Orthorhombic Cu3Pb from first principles

This crystal was modelled from Cu3Sn (Pmmn) by replacing Sn by Pb.

How was it computed?
Structure relaxed by r2SCAN in the program VASP. Relaxed separately: PBEsol (VASP) and the machine-learned potential PET-OMat-S.

Computing times, on virtual CPUs of a shared Intel Xeon server
Method | k-points | One run
r2SCAN (VASP) | 9×7×8 | not given
r2SCAN (GPAW) | 9×7×8 | 4.3 min on 8 CPUs
PBEsol (VASP) | 9×7×8 | not given
MS-PBEl (VASP) | 9×7×8 | not given
PET-OMat-S | n/a | under 1 s on 1 CPU
One run is the wall time to compute the 8-atom cell from scratch, at fixed geometry with those k-points, plus any analysis of its bands, orbitals and charges, which differs between methods.

The density of states is a broadened average over interpolated bands, and can be 20% or more from the value at the Fermi level itself.

Where are the atoms?
{"space_group": "Pmmn (No. 59, origin choice 1)", "abc_angstrom": [4.179, 5.403, 5.544], "angles": [90, 90, 90], "sites": [["Cu", "2a", 0, 0, 0.7351], ["Cu", "4e", 0, 0.259, 0.3676], ["Pb", "2b", 0.5, 0, 0.1205]]}

What is known of its stability?
At 0 K, PET-OMat-S finds no imaginary vibration in a supercell of 64 atoms. In r2SCAN it is unstable against its elements.

What does the calculation predict?
Method | Formation energy (eV/atom) | Volume per atom (Å³) | Bulk modulus (GPa) | Density of states at E_F (states/eV per atom)
r2SCAN | 0.173 | 15.65 | n/a | 0.28
PBEsol | 0.162 | 15.30 | n/a | 0.29
PET-OMat-S | 0.163 | 16.13 | 70 | n/a

It has no band gap in r2SCAN.